Relaxed structures: ScFe2CP

One point defect at a time was put into ScFe2CP: Fe-on-P antisite; Fe vacancy. The perfect cell has 30 atoms. Its lattice was held, and the atoms relaxed.

A neutral Fe-on-P antisite in ScFe2CP (Cmcm), 30-atom cell, relaxed in r2SCAN:
30
Lattice="5.2296 5.0955 0 5.2296 -5.0955 0 3.4864 0 -6.4719" pbc="T T T"
Fe 8.704 -3.391 -6.104
Fe 6.981 1.71 -6.102
Fe 10.463 1.674 -6.122
P 6.948 -2.717 -4.853
Sc 5.23 -0.389 -4.854
Sc 8.737 -0.429 -4.853
Sc 12.182 -0.429 -4.855
Fe 5.23 2.313 -4.854
P 8.741 2.379 -4.855
Fe 8.708 -3.386 -3.606
Fe 6.985 1.705 -3.604
Fe 10.455 1.674 -3.586
C 3.473 0.017 -3.231
C 6.981 0.012 -3.228
C 10.463 -0.033 -3.236
Fe 3.466 -1.683 -2.889
Fe 6.979 -1.692 -2.878
Fe 5.245 3.357 -2.888
P 5.212 -2.362 -1.649
P 8.716 -2.353 -1.618
Sc 1.738 0.442 -1.598
Sc 5.234 0.442 -1.638
Sc 8.716 0.426 -1.618
P 6.991 2.733 -1.587
Fe 5.223 3.404 -0.358
Fe 3.507 -1.683 -0.347
Fe 6.957 -1.739 -0.348
C 5.222 -5.083 -0.008
C 3.5 0.017 -0.005
C 6.969 -0.033 0

A neutral Fe-on-P antisite in ScFe2CP (Cmcm), 30-atom cell, relaxed in PBEsol:
30
Lattice="5.2015 5.0763 0 5.2015 -5.0763 0 3.4676 0 -6.4476" pbc="T T T"
Fe 8.658 -3.375 -6.079
Fe 6.941 1.706 -6.078
Fe 10.407 1.671 -6.096
P 6.912 -2.705 -4.834
Sc 5.201 -0.388 -4.836
Sc 8.689 -0.426 -4.833
Sc 12.117 -0.426 -4.838
Fe 5.201 2.319 -4.836
P 8.693 2.372 -4.838
Fe 8.663 -3.37 -3.594
Fe 6.946 1.701 -3.592
Fe 10.398 1.671 -3.575
C 3.457 0.017 -3.22
C 6.94 0.011 -3.214
C 10.407 -0.032 -3.222
Fe 3.446 -1.681 -2.876
Fe 6.942 -1.69 -2.863
Fe 5.217 3.34 -2.877
P 5.183 -2.356 -1.642
P 8.669 -2.347 -1.612
Sc 1.73 0.439 -1.596
Sc 5.205 0.439 -1.628
Sc 8.669 0.423 -1.612
P 6.953 2.72 -1.582
Fe 5.195 3.387 -0.361
Fe 3.489 -1.681 -0.348
Fe 6.92 -1.736 -0.347
C 5.197 -5.065 -0.009
C 3.478 0.017 -0.004
C 6.931 -0.032 -0.002

A neutral Fe vacancy in ScFe2CP (Cmcm), 30-atom cell, relaxed in r2SCAN:
29
Lattice="5.2296 5.0955 0 5.2296 -5.0955 0 3.4864 0 -6.4719" pbc="T T T"
C 8.712 -5.094 -6.467
C 6.974 0 -6.46
Fe 8.693 -3.396 -6.135
Fe 6.994 1.697 -6.122
P 6.953 -2.729 -4.855
Sc 8.717 -0.438 -4.853
Sc 12.197 -0.438 -4.863
P 8.74 2.366 -4.87
Sc 5.234 -0.432 -4.822
P 5.229 2.339 -4.844
Fe 10.458 1.709 -3.652
Fe 8.719 -3.396 -3.584
Fe 6.971 1.698 -3.584
C 10.455 0.01 -3.275
C 3.491 0.002 -3.226
C 6.974 -0.001 -3.224
Fe 3.483 -1.697 -2.873
Fe 5.229 3.415 -2.887
Fe 6.974 -1.699 -2.844
P 5.209 -2.375 -1.632
P 8.737 -2.373 -1.61
Sc 1.743 0.444 -1.616
Sc 8.68 0.445 -1.576
Sc 5.266 0.451 -1.571
P 6.971 2.761 -1.637
Fe 3.457 -1.69 -0.356
Fe 6.97 -1.718 -0.354
Fe 5.262 3.407 -0.368
C 6.976 -0.06 -0.045

A neutral Fe vacancy in ScFe2CP (Cmcm), 30-atom cell, relaxed in PBEsol:
29
Lattice="5.2015 5.0763 0 5.2015 -5.0763 0 3.4676 0 -6.4476" pbc="T T T"
C 3.468 0.002 -6.441
C 6.932 0.001 -6.436
Fe 8.649 -3.378 -6.106
Fe 6.953 1.696 -6.096
P 8.703 2.353 -4.859
P 6.905 -2.721 -4.848
Sc 5.204 -0.428 -4.803
Sc 8.668 -0.441 -4.834
Sc 12.135 -0.442 -4.844
P 5.201 2.338 -4.827
Fe 8.665 -3.381 -3.576
Fe 6.938 1.695 -3.574
Fe 10.403 1.698 -3.64
C 10.4 0.003 -3.257
C 3.47 -0.001 -3.214
C 6.937 -0.002 -3.216
Fe 3.463 -1.698 -2.862
Fe 5.203 3.392 -2.869
Fe 6.935 -1.696 -2.836
P 5.185 -2.366 -1.627
P 8.685 -2.361 -1.603
Sc 1.734 0.442 -1.61
Sc 5.232 0.449 -1.57
Sc 8.639 0.442 -1.573
P 6.936 2.73 -1.615
Fe 3.44 -1.689 -0.359
Fe 6.931 -1.692 -0.351
Fe 5.234 3.388 -0.368
C 6.938 -0.023 -0.037
